Relaxed structures: AgInSe2

In AgInSe2, a fraction x of the In atoms was replaced by Al. Every composition used one cell of 16 atoms with 4 of these sites, and the atoms and the lattice relaxed.

AgInSe2 (Fdd2), relaxed in HSE06 (VASP):
{"group": "Fdd2", "cell": {"a": 8.714, "b": 8.718, "c": 11.899}, "sites": [["Ag", "8a", 0, 0, 0.9996], ["In", "8a", 0, 0, 0.5003], ["Se", "16b", 0.0046, 0.2552, 0.875]]}

Ag4AlIn3Se8 (C2), relaxed in PBEsol (VASP):
{"group": "C2", "cell": {"a": 8.524, "b": 11.658, "c": 8.523, "beta": 90.02}, "sites": [["Ag", "2a", 0, 0.5018, 0], ["Ag", "2b", 0, 0.9969, 0.5], ["Ag", "4c", 0.2414, 0.7501, 0.7418], ["Al", "2b", 0, 0.5018, 0.5], ["In", "2a", 0, 0.9989, 0], ["In", "4c", 0.2458, 0.2501, 0.7459], ["Se", "4c", 0.0049, 0.6185, 0.265], ["Se", "4c", 0.0052, 0.1247, 0.2508], ["Se", "4c", 0.2347, 0.3849, 0.5017], ["Se", "4c", 0.25, 0.372, 0.0018]]}

Ag4AlIn3Se8 (C2), relaxed in r2SCAN (VASP):
{"group": "C2", "cell": {"a": 8.646, "b": 11.622, "c": 8.646, "beta": 90.01}, "sites": [["Ag", "2a", 0, 0.5027, 0], ["Ag", "2b", 0, 0.9956, 0.5], ["Ag", "4c", 0.2411, 0.7502, 0.7419], ["Al", "2b", 0, 0.5022, 0.5], ["In", "2a", 0, 0.9985, 0], ["In", "4c", 0.2449, 0.2501, 0.745], ["Se", "4c", 0.0024, 0.1242, 0.2479], ["Se", "4c", 0.0086, 0.6189, 0.2694], ["Se", "4c", 0.2303, 0.3854, 0.5045], ["Se", "4c", 0.2472, 0.8717, 0.002]]}

Ag2AlInSe4 (C2), relaxed in HSE06 (VASP):
{"group": "C2", "cell": {"a": 8.609, "b": 11.426, "c": 6.087, "beta": 135.0}, "sites": [["Ag", "2a", 0, 0, 0], ["Ag", "2b", 0, 0.7501, 0.5], ["Al", "2a", 0, 0.5, 0], ["In", "2b", 0, 0.25, 0.5], ["Se", "4c", 0.2258, 0.3818, 0.9907], ["Se", "4c", 0.235, 0.6181, 0.4609]]}

Ag2AlInSe4 (C2), relaxed in r2SCAN (VASP):
{"group": "C2", "cell": {"a": 8.591, "b": 11.394, "c": 6.074, "beta": 134.99}, "sites": [["Ag", "2a", 0, 0.9998, 0], ["Ag", "2b", 0, 0.7499, 0.5], ["Al", "2a", 0, 0.5001, 0], ["In", "2b", 0, 0.25, 0.5], ["Se", "4c", 0.228, 0.3821, 0.9935], ["Se", "4c", 0.2346, 0.6179, 0.4627]]}

Ag4Al3InSe8 (C2), relaxed in PBEsol (VASP):
{"group": "C2", "cell": {"a": 8.415, "b": 11.233, "c": 8.412, "beta": 90.03}, "sites": [["Ag", "2a", 0, 0.4959, 0], ["Ag", "2b", 0, 0.0026, 0.5], ["Ag", "4c", 0.2409, 0.2502, 0.2419], ["Al", "2a", 0, 0.0019, 0], ["Al", "4c", 0.2455, 0.7501, 0.2464], ["In", "2b", 0, 0.4988, 0.5], ["Se", "4c", 0.0094, 0.6318, 0.249], ["Se", "4c", 0.0201, 0.1252, 0.7653], ["Se", "4c", 0.2344, 0.8782, 0.0168], ["Se", "4c", 0.2499, 0.8648, 0.4872]]}

Ag4Al3InSe8 (C2), relaxed in r2SCAN (VASP):
{"group": "C2", "cell": {"a": 8.538, "b": 11.147, "c": 8.539, "beta": 90.03}, "sites": [["Ag", "2a", 0, 0.494, 0], ["Ag", "2b", 0, 0.0042, 0.5], ["Ag", "4c", 0.2408, 0.2504, 0.2422], ["Al", "2a", 0, 0.0023, 0], ["Al", "4c", 0.2445, 0.75, 0.2457], ["In", "2b", 0, 0.4984, 0.5], ["Se", "4c", 0.0127, 0.6313, 0.2517], ["Se", "4c", 0.0243, 0.1259, 0.7698], ["Se", "4c", 0.2301, 0.8784, 0.0204], ["Se", "4c", 0.2475, 0.3644, 0.5173]]}

AgAlSe2 (Fdd2), relaxed in HSE06 (VASP):
{"group": "Fdd2", "cell": {"a": 8.497, "b": 8.498, "c": 10.969}, "sites": [["Ag", "8a", 0, 0, 0.25], ["Al", "8a", 0, 0, 0.75], ["Se", "16b", 0.0195, 0.2694, 0.125]]}

AgAlSe2 (Fdd2), relaxed in PBEsol (VASP):
{"group": "Fdd2", "cell": {"a": 8.356, "b": 8.357, "c": 11.032}, "sites": [["Ag", "8a", 0, 0, 0.2501], ["Al", "8a", 0, 0, 0.7499], ["Se", "16b", 0.0149, 0.2649, 0.125]]}
